Relaxed structures: SrMgAg2Zn2

Films of SrMgAg2Zn2 with (11-20) faces were cut to different thicknesses. Each has the bulk's composition, and bare surfaces. The in-plane lattice was held at the bulk's, and all atoms relaxed.

SrMgAg2Zn2 (P-3m1), relaxed in PBEsol (Quantum ESPRESSO):
{"group": "P-3m1", "cell": {"a": 4.508, "c": 7.158}, "sites": [["Ag", "2d", "1/3", "2/3", 0.3126], ["Mg", "1b", 0, 0, 0.5], ["Sr", "1a", 0, 0, 0], ["Zn", "2d", "1/3", "2/3", 0.6952]]}

The (11-20) surface of SrMgAg2Zn2 (P-3m1), 4.5 Å film, relaxed in r2SCAN (VASP):
12
Lattice="7.2837 0 0 0 7.8653 0 0 0 15.256" pbc="T T F"
Zn 2.257 1.347 6.499
Ag 4.961 1.282 6.45
Zn 5.026 6.518 6.499
Ag 2.322 6.583 6.45
Mg 3.642 3.933 6.555
Sr 0 3.933 6.746
Sr 0 0 8.51
Mg 3.642 0 8.701
Zn 5.026 2.586 8.757
Ag 2.322 2.65 8.806
Ag 4.961 5.215 8.806
Zn 2.257 5.279 8.757

The (11-20) surface of SrMgAg2Zn2 (P-3m1), 4.5 Å film, relaxed in PBEsol (Quantum ESPRESSO):
12
Lattice="7.1587 0 0 0 7.8078 0 0 0 15.256" pbc="T T F"
Zn 2.217 1.299 6.48
Ag 4.911 1.308 6.479
Ag 2.248 6.5 6.479
Zn 4.942 6.508 6.48
Mg 3.579 3.904 6.554
Sr 0 3.904 6.753
Sr 0 0 8.503
Mg 3.579 0 8.702
Ag 2.248 2.596 8.777
Zn 4.942 2.604 8.776
Zn 2.217 5.203 8.776
Ag 4.911 5.212 8.777

The (11-20) surface of SrMgAg2Zn2 (P-3m1), 6.8 Å film, relaxed in r2SCAN (VASP):
18
Lattice="7.2837 0 0 0 7.8653 0 0 0 17.512" pbc="T T F"
Zn 2.297 1.341 6.488
Ag 4.934 1.29 6.543
Sr 0 3.933 6.541
Zn 4.987 6.524 6.488
Ag 2.35 6.576 6.543
Mg 3.642 3.933 6.641
Sr 0 0 8.756
Mg 3.642 0 8.756
Ag 2.126 2.62 8.756
Zn 5.143 2.628 8.756
Zn 2.14 5.237 8.756
Ag 5.158 5.245 8.756
Mg 3.642 3.933 10.871
Zn 2.297 1.341 11.024
Ag 4.934 1.29 10.969
Sr 0 3.933 10.971
Zn 4.987 6.524 11.024
Ag 2.35 6.576 10.969

The (11-20) surface of SrMgAg2Zn2 (P-3m1), 6.8 Å film, relaxed in PBEsol (Quantum ESPRESSO):
18
Lattice="7.1587 0 0 0 7.8078 0 0 0 17.512" pbc="T T F"
Zn 2.237 1.314 6.491
Ag 4.873 1.296 6.54
Ag 2.286 6.512 6.54
Zn 4.921 6.493 6.491
Sr 0 3.904 6.56
Mg 3.579 3.904 6.637
Sr 0 0 8.756
Mg 3.579 0 8.756
Ag 2.073 2.595 8.756
Zn 5.062 2.608 8.756
Zn 2.097 5.2 8.756
Ag 5.086 5.213 8.756
Mg 3.579 3.904 10.875
Zn 2.237 1.314 11.021
Ag 4.873 1.296 10.972
Sr 0 3.904 10.953
Ag 2.286 6.512 10.972
Zn 4.921 6.493 11.021
